Relaxed structures: CaCl2

In CaCl2, every Cl atom was replaced by Br or I. Each began in the structure of CaCl2, and the atoms and the lattice relaxed within its symmetry.

CaI2 (P42/mnm), relaxed in PBE (ABINIT):
{"group": "P4_2/mnm", "cell": {"a": 7.467, "c": 4.689}, "sites": [["Ca", "2a", 0, 0, 0], ["I", "4f", 0.198, 0.802, 0.5]]}

CaBr2 (P42/mnm), held on the lattice of CaCl2, relaxed in r2SCAN (VASP):
{"group": "P4_2/mnm", "cell": {"a": 6.406, "c": 4.17}, "sites": [["Br", "4f", 0.2002, 0.7998, 0.5], ["Ca", "2a", 0, 0, 0]]}

CaBr2 (P42/mnm), held on the lattice of CaCl2, relaxed in PBE (ABINIT):
{"group": "P4_2/mnm", "cell": {"a": 6.457, "c": 4.194}, "sites": [["Br", "4f", 0.1999, 0.8001, 0.5], ["Ca", "2a", 0, 0, 0]]}
